Relaxed structures: TiGeSi2O8

In TiGeSi2O8, every Ti atom was replaced by Zr, Hf or Pb. Each began in the structure of TiGeSi2O8, and the atoms and the lattice relaxed within its symmetry.

HfGeSi2O8 (P3m1), unstable to distortion according to a learned potential, relaxed in PBEsol (Quantum ESPRESSO):
{"group": "P3m1", "cell": {"a": 5.488, "c": 9.538}, "sites": [["Ge", "1a", 0, 0, 0.9075], ["Hf", "1c", "2/3", "1/3", 0.0819], ["O", "1a", 0, 0, 0.7278], ["O", "1c", "2/3", "1/3", 0.2887], ["O", "3d", 0.3245, 0.1623, 0.9835], ["O", "3d", 0.333, 0.1665, 0.509], ["Si", "1a", 0, 0, 0.5584], ["Si", "1c", "2/3", "1/3", 0.4582]]}

ZrGeSi2O8 (P3m1), held on the lattice of TiGeSi2O8, relaxed in r2SCAN (VASP):
{"group": "P3m1", "cell": {"a": 5.418, "c": 9.208}, "sites": [["Ge", "1a", 0, 0, 0.907], ["O", "1a", 0, 0, 0.7261], ["O", "1c", "2/3", "1/3", 0.2925], ["O", "3d", 0.3254, 0.1627, 0.9805], ["O", "3d", 0.333, 0.1665, 0.5099], ["Si", "1a", 0, 0, 0.5557], ["Si", "1c", "2/3", "1/3", 0.4639], ["Zr", "1c", "2/3", "1/3", 0.0836]]}

ZrGeSi2O8 (P3m1), held on the lattice of TiGeSi2O8, relaxed in PBEsol (Quantum ESPRESSO):
{"group": "P3m1", "cell": {"a": 5.432, "c": 9.22}, "sites": [["Ge", "1a", 0, 0, 0.9078], ["O", "1a", 0, 0, 0.7265], ["O", "1c", "2/3", "1/3", 0.2913], ["O", "3d", 0.326, 0.163, 0.9813], ["O", "3d", 0.333, 0.1665, 0.5095], ["Si", "1a", 0, 0, 0.5555], ["Si", "1c", "2/3", "1/3", 0.4631], ["Zr", "1c", "2/3", "1/3", 0.0832]]}
